Relaxed structures: CaOF

In CaOF, every Ca atom was replaced by Mg or Sr. Each began in the structure of CaOF, and the atoms and the lattice relaxed within its symmetry.

CaOF (C2/m), relaxed in r2SCAN:
{"group": "C2/m", "cell": {"a": 6.399, "b": 3.929, "c": 6.29, "beta": 97.88}, "sites": [["Ca", "4i", 0.2047, 0, 0.2541], ["F", "4i", 0.1573, 0, 0.8716], ["O", "4i", 0.0707, 0.5, 0.4152]]}

MgOF (C2/m), relaxed in r2SCAN:
{"group": "C2/m", "cell": {"a": 6.786, "b": 3.257, "c": 5.364, "beta": 94.66}, "sites": [["F", "4i", 0.1435, 0, 0.8694], ["Mg", "4i", 0.181, 0, 0.2525], ["O", "4i", 0.0973, 0.5, 0.451]]}

MgOF (C2/m), relaxed in PBEsol:
{"group": "C2/m", "cell": {"a": 6.784, "b": 3.272, "c": 5.376, "beta": 94.66}, "sites": [["F", "4i", 0.1436, 0, 0.8692], ["Mg", "4i", 0.1799, 0, 0.2529], ["O", "4i", 0.0974, 0.5, 0.4519]]}

MgOF (C2/m), relaxed in r2SCAN+D3(BJ):
{"group": "C2/m", "cell": {"a": 6.762, "b": 3.244, "c": 5.345, "beta": 94.77}, "sites": [["F", "4i", 0.1431, 0, 0.869], ["Mg", "4i", 0.1807, 0, 0.2522], ["O", "4i", 0.0974, 0.5, 0.4509]]}

SrOF (C2/m), relaxed in PBEsol:
{"group": "C2/m", "cell": {"a": 6.753, "b": 4.158, "c": 6.635, "beta": 97.27}, "sites": [["F", "4i", 0.1592, 0, 0.8721], ["O", "4i", 0.0661, 0.5, 0.4184], ["Sr", "4i", 0.2022, 0, 0.2549]]}

SrOF (C2/m), relaxed in r2SCAN+D3(BJ):
{"group": "C2/m", "cell": {"a": 6.774, "b": 4.171, "c": 6.651, "beta": 97.24}, "sites": [["F", "4i", 0.1594, 0, 0.8728], ["O", "4i", 0.066, 0.5, 0.4179], ["Sr", "4i", 0.2019, 0, 0.2545]]}

SrOF (C2/m), held on the lattice of CaOF, relaxed in r2SCAN:
{"group": "C2/m", "cell": {"a": 6.399, "b": 3.929, "c": 6.29, "beta": 97.88}, "sites": [["F", "4i", 0.1661, 0, 0.8748], ["O", "4i", 0.0656, 0.5, 0.4137], ["Sr", "4i", 0.1949, 0, 0.2539]]}

SrOF (C2/m), held on the lattice of CaOF, relaxed in PBEsol:
{"group": "C2/m", "cell": {"a": 6.368, "b": 3.916, "c": 6.257, "beta": 97.81}, "sites": [["F", "4i", 0.1661, 0, 0.8744], ["O", "4i", 0.0658, 0.5, 0.4137], ["Sr", "4i", 0.195, 0, 0.2541]]}

SrOF (C2/m), held on the lattice of CaOF, relaxed in r2SCAN+D3(BJ):
{"group": "C2/m", "cell": {"a": 6.376, "b": 3.916, "c": 6.265, "beta": 97.85}, "sites": [["F", "4i", 0.1664, 0, 0.8749], ["O", "4i", 0.0656, 0.5, 0.4134], ["Sr", "4i", 0.1946, 0, 0.2539]]}
